Relaxed structures from a DFT study of Co on C's site in C (Fd-3m)

They can include metastable forms and reference structures, such as a clean host or a free molecule. Learned potentials proposed many of the starting structures, and made any amorphous part.

A periodic cell (C127Co, charge -1), relaxed in DD-RSH-CAM:
128
Lattice="7.1195 -7.1195 0 7.1195 0 7.1195 0 -7.1195 7.1195" pbc="T T T"
C 4.9 -3.998 1.331
C 3.135 -2.246 1.342
C 6.63 -5.732 1.388
C 1.406 -0.645 1.547
C 5.79 -6.666 2.236
C 4.014 -4.893 2.226
C 2.227 -3.124 2.238
C 7.573 -8.521 2.301
C 6.677 -7.573 3.133
C 4.901 -5.789 3.121
C 8.454 -5.788 3.13
C 3.124 -4.006 3.113
C 6.684 -3.993 3.126
C 4.903 -2.222 3.119
C 3.135 -0.444 3.145
C 1.326 -2.26 3.158
C 7.569 -10.23 4.008
C 9.347 -8.46 4.022
C 5.778 -8.45 4.017
C 4.012 -6.665 4
C 7.562 -6.676 4.016
C 2.228 -4.882 3.995
C 5.788 -4.891 4.009
C 4.009 -3.111 4.008
C 6.673 -9.339 4.9
C 4.887 -7.56 4.903
C 8.458 -7.563 4.905
C 3.136 -5.778 4.872
C 6.675 -5.782 4.902
C 10.24 -5.783 4.902
C 1.326 -3.961 4.858
C 4.903 -4 4.898
C 8.456 -4.003 4.9
C 3.124 -2.216 4.903
C 6.683 -2.228 4.891
C 4.901 -0.433 4.896
C 7.574 -11.939 5.716
C 2.228 -6.632 5.744
C 5.778 -10.222 5.789
C 9.347 -10.217 5.779
C 3.986 -8.444 5.795
C 7.562 -8.448 5.791
C 11.133 -8.448 5.791
C 5.779 -6.671 5.791
C 9.347 -6.672 5.792
C 4.009 -4.885 5.782
C 7.564 -4.893 5.791
C 5.788 -3.111 5.789
C 1.406 -5.577 6.47
C 6.631 -0.49 6.629
C 6.677 -11.107 6.665
C 4.887 -9.336 6.679
C 8.458 -9.334 6.676
C 6.672 -7.56 6.679
C 10.243 -7.559 6.68
C 3.091 -7.548 6.69
C 4.89 -5.78 6.677
C 8.457 -5.782 6.68
C 12.027 -5.782 6.679
C 3.134 -3.976 6.676
C 6.675 -4.004 6.68
C 10.24 -4.004 6.68
C 4.901 -2.223 6.686
C 8.453 -2.231 6.685
C 9.346 -11.969 7.53
Co 7.81 -13.79 7.568
C 5.79 -12.004 7.572
C 4.011 -10.238 7.574
C 7.561 -10.223 7.562
C 11.131 -10.222 7.562
C 2.227 -8.492 7.606
C 12.91 -8.457 7.564
C 5.779 -8.448 7.568
C 9.347 -8.447 7.567
C 3.992 -6.671 7.568
C 7.563 -6.671 7.568
C 11.133 -6.67 7.568
C 5.779 -4.893 7.568
C 9.347 -4.894 7.569
C 7.562 -3.118 7.574
C 3.091 -5.793 8.446
C 8.453 -11.11 8.451
C 6.675 -9.337 8.456
C 10.24 -9.337 8.456
C 4.89 -7.561 8.459
C 8.457 -7.559 8.457
C 12.027 -7.559 8.457
C 6.673 -5.782 8.457
C 10.243 -5.782 8.457
C 4.887 -4.006 8.457
C 8.458 -4.007 8.46
C 6.677 -2.235 8.471
C 11.106 -12.017 9.341
C 5.788 -10.23 9.348
C 9.343 -10.227 9.344
C 12.897 -10.239 9.347
C 7.564 -8.448 9.346
C 11.129 -8.448 9.345
C 5.779 -6.671 9.346
C 9.347 -6.67 9.345
C 7.562 -4.893 9.346
C 9.346 -13.829 9.391
C 7.561 -12.002 9.357
C 4.009 -8.456 9.354
C 10.229 -11.122 10.237
C 8.456 -9.339 10.236
C 12.013 -9.342 10.239
C 6.675 -7.558 10.234
C 10.24 -7.559 10.234
C 4.887 -5.782 10.233
C 8.458 -5.779 10.231
C 6.673 -4.002 10.236
C 11.131 -13.797 11.137
C 9.342 -12.014 11.132
C 12.897 -12.011 11.119
C 7.565 -10.23 11.128
C 11.119 -10.23 11.128
C 5.788 -8.45 11.127
C 9.343 -8.447 11.124
C 7.562 -6.665 11.12
C 12.013 -11.119 12.017
C 10.229 -9.339 12.019
C 8.454 -7.553 12.007
C 6.677 -5.768 12.003
C 12.91 -13.795 12.901
C 11.129 -12.013 12.91
C 9.342 -10.234 12.912
C 7.561 -8.459 12.899
